Orthorhombic RhCo6 from first principles

This crystal was derived from RuCo6 (Cmcm; itself made from RuAl6 by substitution) by replacing Ru by Rh.

Method
VASP relaxed the cell in PBEsol, with PBE PAW potentials (Co, Rh_pv), a 500 eV cutoff, Gaussian smearing of 0.1 eV. A copy was also relaxed with the machine-learned potential PET-OMat-S.

Computing times, on virtual CPUs of a shared server
Method | k-points | One run
PBEsol (VASP) | 7×7×4 | 2.3 min on 12 CPUs
PET-OMat-S | n/a | under 1 s on 1 CPU
One run is the wall time to compute the 14-atom cell from scratch, at fixed geometry with those k-points, plus any analysis of its bands, orbitals and charges, which differs between methods.

A machine-learned potential finds that this structure, once disturbed, distorts and gains at least 233 meV per atom. The density of states is a broadened average over interpolated bands, and can be 20% or more from the value at the Fermi level itself. The spins were started parallel, and another order may lie lower.

Structure
The crystal is orthorhombic (Cmcm). Its primitive cell in extended XYZ format, in Å:
14
Lattice="3.6192 -2.8267 0 3.6192 2.8267 0 0 0 7.9564" pbc="T T T"
Co 2.134 0 0
Co 5.104 0 3.978
Co 5.104 0 0
Co 2.134 0 3.978
Co 3.619 -1.881 0.676
Co 3.619 1.881 4.654
Co 3.619 -1.881 3.303
Co 3.619 1.881 7.281
Co 5.974 -0.729 1.989
Co 1.265 0.729 5.967
Co 1.265 -0.729 1.989
Co 5.974 0.729 5.967
Rh 3.619 0.141 1.989
Rh 3.619 -0.141 5.967

Properties
Property | Method and value
Formation energy (eV/atom) | PBEsol gives 0.289, PET-OMat-S gives 0.248
Spin moment per atom (μB) | PBEsol gives 1.58
Volume per atom (Å³) | PBEsol gives 11.63, PET-OMat-S gives 12.17
Density of states within 0.4 eV of E_F (states/eV per atom) | PBEsol gives 1.20

It has no band gap in PBEsol, and the states at the Fermi level are mainly Co d.

Stability
At 0 K, PET-OMat-S finds it unstable, with imaginary vibration at the zone centre (down to 74i cm⁻¹). In PBEsol it is unstable against its elements.